Crystal record: Ca2MgTeO6 (C2/m)

Ca2MgTeO6 was derived from Sr2MgTeO6 (C2/m) by replacing Sr by Ca.

Method
We optimised the atoms and lattice with plane-wave r2SCAN in our DFT code, keeping the symmetry. We then ran the hybrid HSE06 (our DFT code) on the result. For comparison we relaxed it with PBEsol (our DFT code).

Computing times, on virtual CPUs of a shared AMD EPYC server
Method | k-points | One run
r2SCAN (our DFT code) | 6×6×6 | 67 s on 1 CPU
PBEsol (our DFT code) | 6×6×6 | 38 s on 1 CPU
r2SCAN+D3(BJ)-ATM (our DFT code) | 6×6×6 | 34 s on 1 CPU
HSE06 (our DFT code) | 3×3×3 | 47 s on 1 CPU
HSE06+BSE (VASP) | 5×5×5 | not given
One run is the wall time to compute the 10-atom cell from scratch, at fixed geometry with those k-points, plus any analysis of its bands, orbitals and charges, which differs between methods. The time of a method with +BSE in its name includes its semilocal bands and screening, but not the run whose gap it borrows.

A machine-learned potential finds that this structure, once disturbed, distorts and gains at least 18 meV per atom. Spin-orbit coupling is left out of the properties listed below, though the crystal holds Te.

Properties
Property | r2SCAN | HSE06 | PBEsol
Band gap (eV) | 3.96 | 5.02 | 3.10
Formation energy (eV/atom) | −2.531 | n/a | −2.381
Volume per atom (Å³) | 11.71 | n/a | 11.71
Mean static permittivity | 15.9 | n/a | 18.1
Bulk modulus (GPa) | n/a | n/a | 132
Harmonic-mean electron mass (m_e) | 0.540 | n/a | 0.526

In r2SCAN the gap is indirect; the valence edge is mainly O p; the conduction edge is mainly O p, Te s and O s. Excitons were added by the Bethe-Salpeter equation (HSE06+BSE, in VASP), on PBEsol bands moved rigidly to the gap of HSE06. In tests, such excitons' binding energies lay up to 35% above those of published calculations. The ions are held still. In a polar crystal their screening weakens the real binding, at times severalfold if it is well under 1 eV. The equation's k-mesh and limited bands can put its refractive index 5% off, or 10% near the absorption edge. HSE06's gap is often 1 to 3 eV too narrow in a wide-gap crystal, and about 1 eV in a thin film, which puts the excitons too low by as much, and an index up to 15% too high. In HSE06+BSE, the lowest direct exciton's binding energy is 0.75 eV and the mean refractive index at 589 nm is 1.97. The binding energy counts from the smallest direct gap, and that exciton is dark or weak.

Stability
At 0 K, r2SCAN finds no imaginary vibration at the zone centre, though the machine-learned potential SevenNet-0+D3(BJ) finds it unstable, with imaginary vibration in a supercell of 80 atoms (down to 116i cm⁻¹).

Structure
Monoclinic, C2/m (No. 12), with a = 9.478 Å, b = 5.489 Å, c = 5.502 Å, β = 125.1°
O 4i (0.262, 0, 0.168), 8j (0.052, 0.256, 0.313)
Mg 2a (0, 0, 0)
Ca 4i (0.249, 0, 0.734)
Te 2d (0, 1/2, 1/2)

Ca has 5 O at 2.32 to 2.45 Å; Mg has 6 O at 2.05 to 2.09 Å; Te has 6 O at 1.92 Å.